Relaxed structures: ZnWO4

In ZnWO4, one Zn atom in 4 was replaced by B, Ni or Se. All runs used one cell of 24 atoms, in which the atoms and the lattice relaxed.

ZnWO4 (P2/c), relaxed in HSE06:
{"group": "P2/c", "cell": {"a": 4.696, "b": 5.748, "c": 4.91, "beta": 90.76}, "sites": [["O", "4g", 0.2458, 0.1269, 0.0981], ["O", "4g", 0.2858, 0.3949, 0.5621], ["W", "2f", 0.5, 0.318, 0.25], ["Zn", "2e", 0, 0.183, 0.75]]}

ZnWO4 (P2/c), relaxed in r2SCAN+rVV10:
{"group": "P2/c", "cell": {"a": 4.656, "b": 5.698, "c": 4.901, "beta": 90.47}, "sites": [["O", "4g", 0.2435, 0.1224, 0.0966], ["O", "4g", 0.2821, 0.3944, 0.5639], ["W", "2f", 0.5, 0.3165, 0.25], ["Zn", "2e", 0, 0.1789, 0.75]]}

B substituting for Zn in ZnWO4 (P2/c), 1 in 4, spin-polarized, relaxed in HSE06:
24
Lattice="-4.311 -0.0613 -4.3091 5.5667 -0.1332 -5.3825 4.9817 -6.1522 -0.6558" pbc="T T T"
W 3.641 -4.191 -8.765
Zn 0.488 -1.068 -7.89
O 5.18 -5.363 -7.808
O 4.516 -2.796 -7.696
O 2.387 -4.157 -7.444
O 2.244 -1.294 -7.238
B 6.313 -4.913 -7.109
W 3.41 -2.261 -6.328
Zn 0.793 -4.331 -6.053
O 6.685 -5.335 -5.842
O 6.961 -2.718 -5.457
O 4.269 -1.044 -5.415
O 4.075 -3.827 -5.276
O 1.941 -2.654 -5.052
O -0.746 -1.011 -5.024
O -0.769 -3.776 -4.84
O 1.808 -5.366 -4.703
Zn 1.056 -0.919 -4.397
W 2.943 -4.281 -3.921
O 3.99 -5.33 -3.001
O 3.715 -2.597 -2.89
O 1.5 -1.055 -2.524
O 1.608 -3.888 -2.402
W 2.465 -2.085 -1.47

B substituting for Zn in ZnWO4 (P2/c), 1 in 4, spin-polarized, relaxed in PBEsol:
24
Lattice="-4.2957 -0.0632 -4.3169 5.5122 -0.1071 -5.3577 4.9305 -6.0666 -0.6272" pbc="T T T"
W 3.575 -4.126 -8.741
Zn 0.45 -1.051 -7.877
O 5.085 -5.273 -7.763
O 4.467 -2.732 -7.696
O 2.324 -4.073 -7.39
O 2.195 -1.215 -7.218
B 6.225 -4.825 -7.064
W 3.364 -2.207 -6.304
Zn 0.764 -4.303 -6.05
O 6.6 -5.237 -5.788
O 6.878 -2.647 -5.402
O 4.236 -0.981 -5.384
O 4.048 -3.783 -5.27
O 1.903 -2.604 -5.015
O -0.753 -0.963 -5.003
O -0.777 -3.748 -4.845
O 1.757 -5.33 -4.694
Zn 1.034 -0.898 -4.376
W 2.907 -4.237 -3.91
O 3.957 -5.301 -2.979
O 3.692 -2.555 -2.876
O 1.464 -0.988 -2.514
O 1.577 -3.826 -2.388
W 2.433 -2.039 -1.459

B substituting for Zn in ZnWO4 (P2/c), 1 in 4, spin-polarized, relaxed in r2SCAN:
24
Lattice="-4.3148 -0.0615 -4.344 5.4753 -0.1089 -5.3302 4.9231 -6.0689 -0.5997" pbc="T T T"
W 3.524 -4.139 -8.722
Zn 0.433 -1.057 -7.898
O 5.043 -5.288 -7.735
O 4.422 -2.734 -7.675
O 2.269 -4.08 -7.386
O 2.17 -1.209 -7.211
B 6.174 -4.837 -7.029
W 3.332 -2.185 -6.287
Zn 0.722 -4.336 -6.053
O 6.55 -5.253 -5.758
O 6.832 -2.653 -5.366
O 4.213 -0.963 -5.378
O 4.019 -3.774 -5.258
O 1.882 -2.589 -5.001
O -0.795 -0.96 -5.006
O -0.8 -3.748 -4.854
O 1.736 -5.326 -4.688
Zn 0.984 -0.9 -4.346
W 2.885 -4.239 -3.902
O 3.934 -5.304 -2.983
O 3.672 -2.551 -2.86
O 1.443 -0.983 -2.484
O 1.56 -3.833 -2.377
W 2.42 -2.031 -1.442

B substituting for Zn in ZnWO4 (P2/c), 1 in 4, spin-polarized, relaxed in r2SCAN+rVV10:
24
Lattice="-4.3198 -0.0534 -4.3677 5.3885 -0.0884 -5.2664 4.8755 -5.989 -0.5394" pbc="T T T"
W 3.419 -4.076 -8.658
Zn 0.387 -1.036 -7.903
O 4.921 -5.205 -7.644
O 4.336 -2.663 -7.636
O 2.178 -3.995 -7.309
O 2.096 -1.143 -7.159
B 6.048 -4.759 -6.927
W 3.255 -2.12 -6.239
Zn 0.66 -4.345 -6.022
O 6.434 -5.172 -5.657
O 6.714 -2.594 -5.262
O 4.149 -0.895 -5.346
O 3.964 -3.716 -5.227
O -0.843 -0.916 -4.984
O -0.831 -3.703 -4.856
O 1.833 -2.534 -4.938
O 1.681 -5.277 -4.641
Zn 0.911 -0.875 -4.277
W 2.836 -4.183 -3.869
O 3.887 -5.262 -2.965
O 3.618 -2.505 -2.829
O 1.393 -0.921 -2.424
O 1.523 -3.777 -2.338
W 2.379 -1.985 -1.407

Ni substituting for Zn in ZnWO4 (P2/c), 1 in 4, spin-polarized, relaxed in HSE06:
24
Lattice="-4.6274 0 -4.9118 4.727 0 -4.9079 4.6772 -5.724 0.002" pbc="T T T"
W 2.426 -3.898 -8.591
Zn 0.094 -1.036 -8.585
O 3.611 -4.984 -7.832
O 3.414 -2.245 -7.677
O 1.399 -3.454 -7.06
O 1.216 -0.704 -6.858
Ni 4.739 -4.804 -6.135
W 2.412 -1.823 -6.131
O -1.092 -0.704 -5.417
O 3.588 -0.722 -5.385
O -1.275 -3.454 -5.215
O 3.398 -3.475 -5.229
O 1.381 -2.259 -4.598
O 6.065 -2.245 -4.593
O 1.189 -5.003 -4.422
O 5.868 -4.984 -4.439
W 2.376 -3.904 -3.681
Zn 0.031 -1.036 -3.69
O 3.563 -5.003 -2.94
O 3.371 -2.259 -2.765
O 1.354 -3.475 -2.134
O 1.164 -0.722 -1.978
Zn 4.69 -4.675 -1.226
W 2.34 -1.823 -1.232

Ni substituting for Zn in ZnWO4 (P2/c), 1 in 4, spin-polarized, relaxed in PBEsol:
24
Lattice="-4.5917 0 -4.9154 4.6754 0 -4.8973 4.6336 -5.6859 0.0091" pbc="T T T"
W 2.39 -3.869 -8.582
Zn 0.078 -0.995 -8.571
O 3.585 -4.959 -7.794
O 3.385 -2.224 -7.684
O 1.356 -3.432 -7.041
O 1.179 -0.674 -6.85
Ni 4.686 -4.798 -6.124
W 2.382 -1.818 -6.124
O -1.075 -0.674 -5.415
O 3.56 -0.7 -5.363
O 3.379 -3.467 -5.242
O -1.252 -3.432 -5.225
O 1.349 -2.245 -4.578
O 5.987 -2.224 -4.563
O 5.787 -4.959 -4.453
O 1.155 -4.991 -4.424
W 2.348 -3.876 -3.675
Zn 0.027 -0.995 -3.695
O 3.541 -4.991 -2.926
O 3.348 -2.245 -2.772
O 1.318 -3.467 -2.109
O 1.136 -0.7 -1.987
Zn 4.644 -4.678 -1.217
W 2.315 -1.818 -1.226

Ni substituting for Zn in ZnWO4 (P2/c), 1 in 4, spin-polarized, relaxed in r2SCAN:
24
Lattice="-4.611 0 -4.9219 4.6942 0 -4.9028 4.6526 -5.7039 0.0096" pbc="T T T"
W 2.399 -3.89 -8.592
Zn 0.077 -1.011 -8.587
O 3.589 -4.981 -7.819
O 3.398 -2.233 -7.683
O 1.368 -3.447 -7.055
O 1.191 -0.686 -6.868
Ni 4.705 -4.798 -6.131
W 2.39 -1.813 -6.132
O -1.087 -0.686 -5.413
O 3.568 -0.703 -5.374
O 3.387 -3.469 -5.234
O -1.264 -3.447 -5.225
O 1.356 -2.247 -4.592
O 6.012 -2.233 -4.579
O 1.167 -5.002 -4.43
O 5.82 -4.981 -4.443
W 2.357 -3.895 -3.679
Zn 0.027 -1.011 -3.694
O 3.548 -5.002 -2.929
O 3.359 -2.247 -2.766
O 1.328 -3.469 -2.125
O 1.147 -0.703 -1.985
Zn 4.663 -4.68 -1.219
W 2.325 -1.813 -1.227

Ni substituting for Zn in ZnWO4 (P2/c), 1 in 4, spin-polarized, relaxed in r2SCAN+rVV10:
24
Lattice="-4.597 0 -4.9138 4.6714 0 -4.8867 4.6342 -5.68 0.0135" pbc="T T T"
W 2.382 -3.877 -8.569
Zn 0.069 -1.004 -8.565
O 3.571 -4.968 -7.794
O 3.384 -2.227 -7.664
O 1.351 -3.43 -7.035
O 1.18 -0.676 -6.852
Ni 4.681 -4.777 -6.112
W 2.376 -1.803 -6.115
O -1.087 -0.676 -5.399
O 3.551 -0.691 -5.356
O 3.375 -3.453 -5.221
O -1.258 -3.43 -5.216
O 1.342 -2.241 -4.578
O 5.978 -2.227 -4.56
O 1.158 -4.989 -4.42
O 5.791 -4.968 -4.429
W 2.345 -3.881 -3.668
Zn 0.024 -1.004 -3.686
O 3.532 -4.989 -2.917
O 3.348 -2.241 -2.759
O 1.315 -3.453 -2.116
O 1.139 -0.691 -1.981
Zn 4.644 -4.664 -1.212
W 2.314 -1.803 -1.222

Se substituting for Zn in ZnWO4 (P2/c), 1 in 4, relaxed in HSE06:
24
Lattice="-4.686 -0.2333 -4.8111 4.9797 0.5894 -4.976 4.3441 -5.9402 0.0994" pbc="T T T"
W 2.527 -3.698 -8.597
O 3.477 -5.072 -8.102
O 3.448 -2.185 -7.63
O 1.465 -3.438 -6.995
O 1.183 -0.655 -6.952
W 2.296 -1.719 -6.11
Se 4.534 -4.594 -5.718
O 3.486 -0.634 -5.422
O -1.468 -3.789 -5.126
O 3.476 -3.283 -5.035
O -1.364 -1.103 -4.981
O 6.088 -1.781 -4.656
O 5.876 -4.463 -4.585
O 1.333 -2.158 -4.563
O 1.178 -4.856 -4.459
Zn 4.529 -0.892 -3.678
W 2.264 -3.839 -3.541
Zn -0.198 -1.309 -3.387
O 3.429 -4.976 -2.788
O 3.308 -2.127 -2.644
O 1.241 -3.328 -2.155
O 1.053 -0.611 -1.899
Zn 4.782 -4.485 -1.349
W 2.185 -1.797 -1.118

Se substituting for Zn in ZnWO4 (P2/c), 1 in 4, relaxed in PBEsol:
24
Lattice="-4.6595 -0.1922 -4.8197 4.9179 0.5434 -4.9548 4.3516 -5.8601 0.1149" pbc="T T T"
W 2.452 -3.652 -8.559
O 3.44 -5.012 -7.997
O 3.422 -2.136 -7.612
O 1.398 -3.361 -6.968
O 1.166 -0.571 -6.922
W 2.3 -1.661 -6.074
Se 4.498 -4.579 -5.787
O 3.51 -0.568 -5.394
O -1.453 -3.731 -5.13
O 3.445 -3.222 -5.063
O -1.311 -1.054 -4.99
O 5.811 -4.5 -4.57
O 6.02 -1.805 -4.608
O 1.148 -4.822 -4.457
O 1.328 -2.099 -4.523
W 2.271 -3.804 -3.552
Zn 4.518 -0.865 -3.65
Zn -0.197 -1.205 -3.376
O 3.447 -4.968 -2.799
O 3.321 -2.119 -2.653
O 1.249 -3.328 -2.135
O 1.056 -0.598 -1.899
Zn 4.734 -4.472 -1.311
W 2.197 -1.798 -1.118

Se substituting for Zn in ZnWO4 (P2/c), 1 in 4, relaxed in r2SCAN:
24
Lattice="-4.6728 -0.21 -4.8329 4.9303 0.537 -4.9644 4.358 -5.8837 0.1004" pbc="T T T"
W 2.48 -3.698 -8.591
O 3.448 -5.072 -8.079
O 3.43 -2.181 -7.639
O 1.427 -3.418 -6.99
O 1.177 -0.622 -6.982
W 2.29 -1.686 -6.112
Se 4.505 -4.577 -5.748
O 3.504 -0.598 -5.444
O -1.455 -3.76 -5.151
O 3.462 -3.244 -5.042
O -1.339 -1.075 -4.99
O 5.823 -4.521 -4.566
O 1.323 -2.115 -4.559
O 6.037 -1.827 -4.641
O 1.146 -4.847 -4.462
Zn 4.523 -0.889 -3.688
W 2.258 -3.832 -3.554
Zn -0.194 -1.241 -3.386
O 3.426 -4.984 -2.795
O 3.324 -2.12 -2.647
O 1.241 -3.314 -2.16
O 1.064 -0.59 -1.906
Zn 4.748 -4.488 -1.325
W 2.2 -1.787 -1.124

Se substituting for Zn in ZnWO4 (P2/c), 1 in 4, relaxed in r2SCAN+rVV10:
24
Lattice="-4.6527 -0.1917 -4.833 4.893 0.4827 -4.9487 4.3719 -5.8265 0.0885" pbc="T T T"
W 2.445 -3.696 -8.571
O 3.418 -5.061 -8.04
O 3.423 -2.182 -7.631
O 1.407 -3.391 -6.977
O 1.192 -0.598 -6.981
W 2.302 -1.664 -6.106
Se 4.484 -4.56 -5.769
O 3.523 -0.574 -5.452
O -1.445 -3.73 -5.154
O 3.452 -3.225 -5.049
O -1.299 -1.062 -5
O 1.335 -2.096 -4.554
O 6.005 -1.862 -4.631
O 1.131 -4.84 -4.451
O 5.773 -4.55 -4.544
Zn 4.527 -0.893 -3.687
W 2.254 -3.82 -3.563
Zn -0.169 -1.205 -3.389
O 3.42 -4.976 -2.803
O 3.34 -2.128 -2.651
O 1.244 -3.298 -2.167
O 1.092 -0.576 -1.919
Zn 4.719 -4.481 -1.313
W 2.218 -1.781 -1.136
